Relaxed structures: Al2Si2O7

Films of Al2Si2O7 with (010) faces were cut to different thicknesses. Each has the bulk's composition, and bare surfaces. Indices refer to the conventional cell of the ordered crystal (C2/m). The in-plane lattice was held at the bulk's, and all atoms relaxed.

Al2Si2O7 (C2/m), relaxed in r2SCAN+D3(BJ) (our DFT code):
{"group": "C2/m", "cell": {"a": 5.973, "b": 7.956, "c": 4.619, "beta": 103.72}, "sites": [["Al", "4g", 0, 0.3135, 0], ["O", "2c", 0, 0, 0.5], ["O", "4i", 0.0862, 0.5, 0.2667], ["O", "8j", 0.2314, 0.1706, 0.204], ["Si", "4i", 0.2347, 0, 0.4001]]}

Al2Si2O7 (C2/m), relaxed in LDA (SIESTA):
{"group": "C2/m", "cell": {"a": 5.802, "b": 8.032, "c": 4.596, "beta": 101.57}, "sites": [["Al", "4g", 0, 0.3112, 0], ["O", "2c", 0, 0, 0.5], ["O", "4i", 0.0798, 0.5, 0.2669], ["O", "8j", 0.2346, 0.173, 0.2048], ["Si", "4i", 0.2448, 0, 0.3963]]}

The (010) surface of Al2Si2O7 (C2/m), 8.1 Å film, relaxed in HSE06 (our DFT code):
22
Lattice="4.6262 -0.0694 0 -1.2722 5.7999 0 0 0 20.1034" pbc="T T F"
O 3.397 1.105 6.61
O -0.043 4.625 6.61
Al 0 0 6.996
O 1.677 2.865 7.385
Si 2.467 1.553 7.87
Si 0.887 4.178 7.87
O 1.1 0.67 8.267
O 2.254 5.06 8.267
O 3.349 1.638 9.25
O 0.005 4.092 9.25
Al 0 0 9.66
Al -0.636 2.9 10.443
O 0.641 1.192 10.853
O 2.713 4.538 10.853
O 2.89 2.16 11.836
O 0.464 3.57 11.836
Si 1.523 1.278 12.233
Si 1.831 4.453 12.233
O 2.313 -0.035 12.718
Al -0.636 2.9 13.108
O 0.593 1.725 13.493
O 2.761 4.005 13.493

The (010) surface of Al2Si2O7 (C2/m), 8.1 Å film, relaxed in PBEsol (our DFT code):
22
Lattice="4.6452 0 0 -1.1917 5.7146 0 0 0 20.1034" pbc="T T F"
O 3.419 1.162 6.554
O 0.034 4.553 6.554
Al 0 0 6.959
O 1.727 2.857 7.378
Si 2.509 1.54 7.863
Si 0.945 4.174 7.863
O 1.12 0.66 8.247
O 2.334 5.054 8.247
O 3.392 1.649 9.259
O 0.062 4.066 9.259
Al 0 0 9.652
Al -0.596 2.857 10.451
O 0.657 1.208 10.844
O 2.796 4.506 10.844
O 2.93 2.197 11.857
O 0.524 3.518 11.857
Si 1.541 1.317 12.241
Si 1.913 4.397 12.241
O 2.323 0 12.725
Al -0.596 2.857 13.145
O 0.63 1.696 13.55
O 2.823 4.019 13.55

The (010) surface of Al2Si2O7 (C2/m), 8.1 Å film, relaxed in r2SCAN (our DFT code):
22
Lattice="4.6292 -0.1102 0 -1.3232 5.8665 0 0 0 20.1034" pbc="T T F"
O 3.395 1.083 6.624
O -0.089 4.674 6.624
Al 0 0 7.001
O 1.653 2.878 7.373
Si 2.452 1.564 7.866
Si 0.854 4.192 7.866
O 1.09 0.677 8.271
O 2.216 5.079 8.271
O 3.331 1.634 9.248
O -0.025 4.122 9.248
Al 0 0 9.663
Al -0.662 2.933 10.44
O 0.637 1.189 10.856
O 2.669 4.568 10.856
O 2.877 2.146 11.832
O 0.429 3.61 11.832
Si 1.515 1.259 12.238
Si 1.791 4.497 12.238
O 2.315 -0.055 12.73
Al -0.662 2.933 13.103
O 0.573 1.741 13.48
O 2.733 4.016 13.48

The (010) surface of Al2Si2O7 (C2/m), 8.1 Å film, relaxed in r2SCAN+D3(BJ) (our DFT code):
22
Lattice="4.6184 -0.0932 0 -1.2994 5.8304 0 0 0 20.1034" pbc="T T F"
O 3.389 1.093 6.617
O -0.07 4.644 6.617
Al 0 0 6.998
O 1.66 2.869 7.373
Si 2.454 1.558 7.869
Si 0.865 4.179 7.869
O 1.091 0.674 8.271
O 2.228 5.063 8.271
O 3.33 1.633 9.251
O -0.011 4.104 9.251
Al 0 0 9.661
Al -0.65 2.915 10.442
O 0.639 1.189 10.852
O 2.68 4.548 10.852
O 2.878 2.148 11.832
O 0.441 3.59 11.832
Si 1.515 1.264 12.235
Si 1.804 4.474 12.235
O 2.309 -0.047 12.73
Al -0.65 2.915 13.105
O 0.579 1.729 13.486
O 2.74 4.008 13.486

The (010) surface of Al2Si2O7 (C2/m), 8.1 Å film, relaxed in LDA (SIESTA):
22
Lattice="4.5956 0.0066 0 -1.1703 5.6813 0 0 0 20.1034" pbc="T T F"
O 3.374 1.158 6.562
O 0.051 4.53 6.562
Al 0 0 6.962
O 1.713 2.844 7.368
Si 2.483 1.536 7.878
Si 0.943 4.152 7.878
O 1.101 0.661 8.263
O 2.324 5.027 8.263
O 3.356 1.638 9.27
O 0.069 4.05 9.27
Al 0 0 9.654
Al -0.585 2.841 10.449
O 0.654 1.209 10.833
O 2.771 4.479 10.833
O 2.909 2.187 11.841
O 0.516 3.501 11.841
Si 1.528 1.311 12.226
Si 1.897 4.377 12.226
O 2.298 0.003 12.735
Al -0.585 2.841 13.142
O 0.636 1.689 13.542
O 2.789 3.999 13.542

The (010) surface of Al2Si2O7 (C2/m), 12.2 Å film, relaxed in HSE06 (our DFT code):
33
Lattice="4.6262 -0.0694 0 -1.2722 5.7999 0 0 0 24.1587" pbc="T T F"
O 3.402 1.121 6.648
O -0.048 4.61 6.648
Al 0 0 6.995
O 1.677 2.865 7.367
Si 2.457 1.568 7.9
Si 0.897 4.162 7.9
O 1.089 0.668 8.27
O 2.265 5.062 8.27
O 3.259 1.671 9.319
O 0.095 4.06 9.319
Al 0 0 9.634
Al -0.636 2.9 10.545
O 0.549 1.32 10.757
O 2.805 4.411 10.757
O 2.313 -0.035 12.079
Si 1.516 1.352 12.079
O 2.834 2.356 12.079
O 0.52 3.374 12.079
Si 1.838 4.379 12.079
O 0.549 1.32 13.401
O 2.805 4.411 13.401
Al -0.636 2.9 13.614
Al 0 0 14.525
O 3.259 1.671 14.84
O 0.095 4.06 14.84
O 1.089 0.668 15.889
O 2.265 5.062 15.889
Si 2.457 1.568 16.259
Si 0.897 4.162 16.259
O 1.677 2.865 16.792
Al 0 0 17.164
O 3.402 1.121 17.511
O -0.048 4.61 17.511

The (010) surface of Al2Si2O7 (C2/m), 12.2 Å film, relaxed in PBEsol (our DFT code):
33
Lattice="4.6452 0 0 -1.1917 5.7146 0 0 0 24.1587" pbc="T T F"
O 3.423 1.175 6.558
O 0.03 4.539 6.558
Al 0 0 6.929
O 1.727 2.857 7.333
Si 2.499 1.553 7.861
Si 0.955 4.161 7.861
O 1.108 0.66 8.22
O 2.345 5.055 8.22
O 3.311 1.671 9.292
O 0.143 4.043 9.292
Al 0 0 9.598
Al -0.596 2.857 10.511
O 0.572 1.317 10.729
O 2.881 4.398 10.729
O 2.323 0 12.079
Si 1.52 1.398 12.079
O 2.871 2.402 12.079
O 0.583 3.312 12.079
Si 1.933 4.317 12.079
O 0.572 1.317 13.43
O 2.881 4.398 13.43
Al -0.596 2.857 13.647
Al 0 0 14.56
O 3.311 1.671 14.866
O 0.143 4.043 14.866
O 1.108 0.66 15.939
O 2.345 5.055 15.939
Si 2.499 1.553 16.298
Si 0.955 4.161 16.298
O 1.727 2.857 16.826
Al 0 0 17.23
O 3.423 1.175 17.601
O 0.03 4.539 17.601

The (010) surface of Al2Si2O7 (C2/m), 12.2 Å film, relaxed in r2SCAN (our DFT code):
33
Lattice="4.6292 -0.1102 0 -1.3232 5.8665 0 0 0 24.1587" pbc="T T F"
O 3.401 1.1 6.675
O -0.095 4.656 6.675
Al 0 0 7.01
O 1.653 2.878 7.365
Si 2.442 1.581 7.908
Si 0.864 4.175 7.908
O 1.081 0.674 8.283
O 2.225 5.082 8.283
O 3.236 1.673 9.33
O 0.07 4.083 9.33
Al 0 0 9.646
Al -0.662 2.933 10.558
O 0.541 1.326 10.765
O 2.765 4.431 10.765
O 2.315 -0.055 12.079
Si 1.517 1.33 12.079
O 2.826 2.339 12.079
O 0.48 3.417 12.079
Si 1.789 4.426 12.079
O 0.541 1.326 13.394
O 2.765 4.431 13.394
Al -0.662 2.933 13.6
Al 0 0 14.512
O 3.236 1.673 14.828
O 0.07 4.083 14.828
O 1.081 0.674 15.875
O 2.225 5.082 15.875
Si 2.442 1.581 16.251
Si 0.864 4.175 16.251
O 1.653 2.878 16.794
Al 0 0 17.148
O 3.401 1.1 17.484
O -0.095 4.656 17.484

The (010) surface of Al2Si2O7 (C2/m), 12.2 Å film, relaxed in r2SCAN+D3(BJ) (our DFT code):
33
Lattice="4.6184 -0.0932 0 -1.2994 5.8304 0 0 0 24.1587" pbc="T T F"
O 3.396 1.11 6.668
O -0.077 4.627 6.668
Al 0 0 7.008
O 1.66 2.869 7.366
Si 2.443 1.575 7.91
Si 0.876 4.162 7.91
O 1.081 0.671 8.283
O 2.238 5.066 8.283
O 3.236 1.67 9.333
O 0.083 4.068 9.333
Al 0 0 9.645
Al -0.65 2.915 10.557
O 0.544 1.323 10.762
O 2.775 4.414 10.762
O 2.309 -0.047 12.079
Si 1.514 1.338 12.079
O 2.826 2.342 12.079
O 0.493 3.396 12.079
Si 1.805 4.4 12.079
O 0.544 1.323 13.396
O 2.775 4.414 13.396
Al -0.65 2.915 13.602
Al 0 0 14.513
O 3.236 1.67 14.826
O 0.083 4.068 14.826
O 1.081 0.671 15.875
O 2.238 5.066 15.875
Si 2.443 1.575 16.249
Si 0.876 4.162 16.249
O 1.66 2.869 16.793
Al 0 0 17.151
O 3.396 1.11 17.491
O -0.077 4.627 17.491

The (010) surface of Al2Si2O7 (C2/m), 12.2 Å film, relaxed in LDA (SIESTA):
33
Lattice="4.5956 0.0066 0 -1.1703 5.6813 0 0 0 24.1587" pbc="T T F"
O 3.381 1.175 6.583
O 0.044 4.513 6.583
Al 0 0 6.948
O 1.713 2.844 7.346
Si 2.474 1.549 7.893
Si 0.952 4.139 7.893
O 1.091 0.658 8.25
O 2.334 5.03 8.25
O 3.275 1.658 9.323
O 0.151 4.03 9.323
Al 0 0 9.62
Al -0.585 2.841 10.523
O 0.572 1.318 10.732
O 2.853 4.37 10.732
O 2.298 0.003 12.079
Si 1.506 1.399 12.079
O 2.855 2.394 12.079
O 0.57 3.294 12.079
Si 1.919 4.289 12.079
O 0.572 1.318 13.427
O 2.853 4.37 13.427
Al -0.585 2.841 13.636
Al 0 0 14.538
O 3.275 1.658 14.835
O 0.151 4.03 14.835
O 1.091 0.658 15.908
O 2.334 5.03 15.908
Si 2.474 1.549 16.265
Si 0.952 4.139 16.265
O 1.713 2.844 16.812
Al 0 0 17.211
O 3.381 1.175 17.576
O 0.044 4.513 17.576
